Computed properties of LaPtGe2Al (I4mm)

LaPtGe2Al was built from LaPtGe2Si (I4mm) by replacing Si by Al.

The geometry is from r2SCAN (our DFT code, 500 eV cutoff) under symmetry constraints. Values from the hybrid HSE06 (our DFT code), PBEsol (our DFT code) and the machine-learned potential SevenNet-l3i5 follow a separate relaxation.

Computing times, on virtual CPUs of a shared AMD EPYC server
Method | k-points | One run
r2SCAN (our DFT code) | 9×9×9 | 61 s on 1 CPU
PBEsol (our DFT code) | 9×9×9 | 32 s on 1 CPU
r2SCAN+SOC (our DFT code) | 9×9×9 | 97 s on 1 CPU
OFR2 (VASP) | 9×9×9 | not given
HSE06 (our DFT code) | 7×7×7 | 40 s on 4 CPUs
SevenNet-l3i5 | n/a | under 1 s on 1 CPU
One run is the wall time to compute the 5-atom cell from scratch, at fixed geometry with those k-points, plus any analysis of its bands, orbitals and charges, which differs between methods.

HSE06 tends to make a metal's bands too wide and its moments too large, so a GGA is often nearer to measurement. The density of states is a broadened average over interpolated bands, and can be 20% or more from the value at the Fermi level itself.

The crystal is tetragonal, I4mm (No. 107), with a = 4.508 Å, c = 9.923 Å. Its sites are Al 2a (0, 0, 0.402); Ge 4b (0, 1/2, 0.261); La 2a (0, 0, 0.006); Pt 2a (0, 0, 0.646).

Formation energy (eV/atom): r2SCAN gives −0.858, HSE06 gives −0.908, PBEsol gives −0.834, SevenNet-l3i5 gives −0.831
Volume per atom (Å³): r2SCAN gives 20.16, HSE06 gives 20.07, PBEsol gives 19.75, SevenNet-l3i5 gives 20.54
Bulk modulus (GPa): HSE06 gives 106, PBEsol gives 107, SevenNet-l3i5 gives 96
Density of states at E_F (states/eV per atom): r2SCAN gives 0.36, HSE06 gives 0.29, PBEsol gives 0.38
Shear modulus (GPa): PBEsol gives 43, SevenNet-l3i5 gives 23
Debye temperature from elasticity (K): PBEsol gives 278, SevenNet-l3i5 gives 207
Highest phonon at Γ (cm⁻¹): r2SCAN gives 346, HSE06 gives 348, PBEsol gives 355, SevenNet-l3i5 gives 340

It has no band gap in r2SCAN. It has none in HSE06 either.

At 0 K, r2SCAN finds no imaginary vibration at the zone centre.